Relaxed structures: Ti2TaNbB8

One point defect at a time was put into Ti2TaNbB8: B vacancy (site 1 of 2); B vacancy (site 2 of 2); H interstitial. The perfect cell has 24 atoms. Its lattice was held, and the atoms relaxed.

A neutral B vacancy (site 1 of 2) in Ti2TaNbB8 (Pmmm), 24-atom cell, relaxed in PBEsol (VASP):
23
Lattice="6.1139 0 0 3.057 -5.2968 0 -3.057 0 -6.4598" pbc="T T T"
B 1.528 -4.411 -4.76
B 4.585 -4.411 -4.82
B 0 -3.529 -4.8
B 3.057 -3.529 -4.8
B 0.001 -1.769 -4.796
B 3.056 -1.769 -4.796
B -1.528 -0.885 -4.834
B 1.528 -0.884 -4.784
Ti 1.528 -2.647 -3.215
Ti 4.585 -2.649 -3.22
Ti 0.003 -0.002 -3.222
Ti 3.054 -0.002 -3.222
B 4.585 -4.403 -1.661
B 3.068 -1.77 -1.661
B 6.103 -1.77 -1.661
B 1.528 -0.882 -1.662
B 3.054 -3.533 -1.646
B 6.117 -3.533 -1.646
B 4.585 -0.881 -1.648
Nb 3.047 -5.289 -0.02
Nb 6.124 -5.289 -0.02
Ta 1.528 -2.663 -0.032
Ta 4.585 -2.65 -0.007

A neutral B vacancy (site 2 of 2) in Ti2TaNbB8 (Pmmm), 24-atom cell, relaxed in PBEsol (VASP):
23
Lattice="6.1139 0 0 3.057 -5.2968 0 -3.057 0 -6.4598" pbc="T T T"
B 1.529 -4.415 -4.8
B 4.585 -4.415 -4.8
B 0 -3.532 -4.762
B 3.057 -3.531 -4.82
B 0 -1.765 -4.834
B 3.057 -1.765 -4.781
B -1.529 -0.882 -4.795
B 1.529 -0.882 -4.795
Ti 1.532 -2.647 -3.223
Ti 4.582 -2.647 -3.223
Ti 0 -0.001 -3.219
Ti 3.057 -0.002 -3.217
B 3.057 -3.539 -1.66
B 3.057 -1.766 -1.662
B 1.518 -0.88 -1.662
B 4.596 -0.88 -1.662
B 4.588 -4.411 -1.647
B 7.64 -4.411 -1.647
B 6.114 -1.772 -1.642
Nb 3.057 -5.294 -0.006
Nb 6.114 -5.282 -0.033
Ta 4.597 -2.657 -0.022
Ta 7.631 -2.657 -0.022

A neutral H interstitial in Ti2TaNbB8 (Pmmm), 24-atom cell, relaxed in PBEsol (VASP):
{"group": "Fmm2", "cell": {"a": 6.114, "b": 12.92, "c": 10.594}, "sites": [["B", "8c", 0, 0.1214, 0.9119], ["B", "8c", 0, 0.1221, 0.0784], ["B", "8c", 0, 0.1221, 0.5795], ["B", "8c", 0, 0.1227, 0.4119], ["B", "16e", 0.2483, 0.1221, 0.8281], ["B", "16e", 0.2498, 0.1214, 0.6617], ["H", "4a", 0, 0, 0.4118], ["Nb", "8c", 0, 0.2499, 0.7451], ["Ta", "8b", 0.25, 0.25, 0.4952], ["Ti", "4a", 0, 0, 0.242], ["Ti", "4a", 0, 0, 0.745], ["Ti", "8d", 0.2455, 0, 0.9968]]}
